Crystal record: Rh21B6Sn2 (Fm-3m)

Rh21B6Sn2 was derived from Co21B6Sn2 (Fm-3m) by replacing Co by Rh.

How was it computed?
We optimised the atoms and lattice with plane-wave r2SCAN in VASP, keeping the symmetry. For comparison we relaxed it with the machine-learned potential MACE-MPA-0.

Computing times, on virtual CPUs of a shared Intel Xeon server
Method | k-points | One run
r2SCAN (VASP) | 5×5×5 | 5.3 min on 16 CPUs
MACE-MPA-0 | n/a | under 1 s on 1 CPU
One run is the wall time to compute the 29-atom cell from scratch, at fixed geometry with those k-points, plus any analysis of its bands, orbitals and charges, which differs between methods.

The density of states is a broadened average over interpolated bands, and can be 20% or more from the value at the Fermi level itself.

Where are the atoms?
data_Rh21B6Sn2
_symmetry_space_group_name_H-M 'Fm-3m'
_symmetry_Int_Tables_number 225
_cell_length_a 11.36
_cell_length_b 11.36
_cell_length_c 11.36
_cell_angle_alpha 90
_cell_angle_beta 90
_cell_angle_gamma 90
loop_
_atom_site_label
_atom_site_fract_x
_atom_site_fract_y
_atom_site_fract_z
B1 0 0 0.2796
Rh1 0 0 0
Rh2 0.1177 0.1177 0.3823
Rh3 0 0.1668 0.1668
Sn1 0.25 0.25 0.25

What does the calculation predict?
Method | Formation energy (eV/atom) | Volume per atom (Å³) | Bulk modulus (GPa) | Density of states within 0.4 eV of E_F (states/eV per atom)
r2SCAN | −0.291 | 12.64 | n/a | 0.87
MACE-MPA-0 | −0.265 | 12.76 | 247 | n/a

It has no band gap in r2SCAN, and the states at the Fermi level are mainly Rh d.

What is known of its stability?
At 0 K, MACE-MPA-0 finds no imaginary vibration at the zone centre.